Crystal record: HoNiAl4 (Cmcm)

The starting structure is Materials Project mp-16504.

Method
VASP relaxed the atoms and the lattice in PBE, with PBE PAW potentials (Al, Ni_pv, Ho_3), a 520 eV cutoff, Gaussian smearing of 0.1 eV and 7×4×7 k-points along the computed cell's own vectors. The spins are collinear and spin–orbit coupling is left out, so no moment has an orbital part. An atom's moment is the part within a sphere round it, so the atoms' moments needn't add up to the cell's.

Computing times, on virtual CPUs of a shared server
Method | k-points | Work | Runs | Total CPU time
PBE (VASP) | 7×4×7 | 1 cell of 12 atoms, relaxed | 7 | 6.7 h
A total includes any relaxation, mostly from another method's geometry, and further runs for band edges, spin states, other properties or references, whose cells and meshes can differ.

The 4f electrons of Ho are frozen in the core, as in Ho³⁺, so no computed moment includes theirs. By Hund's rules the free ion has 10 μB, from spin and orbit together, and a crystal's field can lower that. The PBE formation energy is against the pure elements, each relaxed by the same method, and has no fitted corrections. In a test on known compounds, such values lay typically 0.05 eV per atom from measured enthalpies, and over 0.18 in one case of ten. It doesn't show whether the crystal is stable against other compounds.

Results
Property | Method and value
Net spin moment of the 12-atom cell, without the 4f electrons of Ho | PBE gives 0.00 μB
Formation energy | PBE gives −0.546 eV/atom
Volume | PBE gives 17.17 Å³ per atom

In PBE the state given has no atom with a moment of 0.1 μB or more, and no gap or one of under 0.1 eV. Its spins started with sizes of 1.5 μB on Ni. The crystal was first relaxed from a start with parallel spins, and two other patterns of signs were then tried at that geometry. Both ended with much the same moments as the first. An order that wasn't tried may lie lower. The relaxation kept the symmetry of the atoms and their starting spins. Any distortions of under 0.02 Å were then averaged out.

Structure
The crystal is orthorhombic (Cmcm). Its 12-atom cell in fractional coordinates:
a, b, c = 4.053, 6.629, 7.931 Å; α, β, γ = 90°, 75.19°, 90°
Al 0.5 0 0
Al 0.5 0.5 0
Al 0.0754 0.75 0.8492
Al 0.9246 0.25 0.1508
Al 0.6883 0.9469 0.6235
Al 0.3117 0.0531 0.3765
Al 0.3117 0.4469 0.3765
Al 0.6883 0.5531 0.6235
Ni 0.7732 0.25 0.4536
Ni 0.2268 0.75 0.5464
Ho 0.1186 0.25 0.7629
Ho 0.8814 0.75 0.2371

Spin moments in μB, without the 4f electrons of Ho, in the same order of atoms:
PBE: 0.00 0.00 0.00 0.00 0.00 0.00 0.00 0.00 0.00 0.00 0.00 0.00